Crystal record: RbCoC4O4 (I-4)

RbCoC4O4 was derived from CsCoC4O4 (I-4) by replacing Cs by Rb.

Method
Structure relaxed by r2SCAN in the program VASP. Relaxed separately: the hybrid HSE06 (VASP) and PBEsol (Quantum ESPRESSO).

Computing times, on virtual CPUs of a shared Intel Xeon server
Method | k-points | One run
r2SCAN (VASP) | 6×6×6 | not given
r2SCAN (GPAW) | 6×6×6 | 20 min on 8 CPUs
PBEsol (Quantum ESPRESSO) | 6×6×6 | not given
LAK (VASP) | 6×6×6 | not given
HSE06 (VASP) | 3×3×3 | not given
DD-PBE0 (VASP) | 3×3×3 | not given
One run is the wall time to compute the 10-atom cell from scratch, at fixed geometry with those k-points, plus any analysis of its bands, orbitals and charges, which differs between methods. One run of DD-PBE0 (VASP) leaves out the run for its permittivity. Semilocal runs correct the energies, forces and stresses of HSE06 (VASP) for a coarse k-mesh, and a single run's time leaves them out.

The properties listed below are for a state with no moment on Co. The formation energy's elemental references include diamond-cubic C. The HSE06 k-mesh is coarse, which can put its gap about 0.1 eV off.

Structure
The crystal is tetragonal (I-4). Its primitive cell in extended XYZ format, in Å:
10
Lattice="4.1186 4.1186 -2.5552 -4.1186 -4.1186 -2.5552 -4.1186 4.1186 2.5552" pbc="T T T"
C -2.814 0.467 -2.782
C 0.467 2.814 -2.329
C -1.305 3.652 -0.226
C -4.585 1.305 0.226
O -1.949 0.766 -2.054
O 0.766 1.949 -3.057
O -2.169 3.353 0.502
O -4.884 2.169 -0.502
Co 0 4.119 -1.278
Rb 0 0 0

Rb has 4 O at 2.93 Å; Co has 4 C at 1.74 Å.

Properties
Property | r2SCAN | HSE06 | PBEsol
Band gap (eV) | 4.08 | 5.05 | 3.88
Formation energy (eV/atom) | −0.915 | −0.794 | −0.836
Volume per atom (Å³) | 17.34 | 18.96 | 17.84
Harmonic-mean electron mass (m_e) | 2.442 | n/a | n/a
Harmonic-mean hole mass (m_e) | 4.23 | n/a | n/a

In r2SCAN the gap is indirect; the conduction edge is mainly Co d and C p. Local-orbital LDA in the program SIESTA disagrees on the volume per atom, giving 15.23 Å³. The hybrid DD-PBE0 in the program VASP disagrees on the band gap, giving 6.66 eV.

Stability
At 0 K, the machine-learned potential PET-OMat-S finds no imaginary vibration in a supercell of 80 atoms.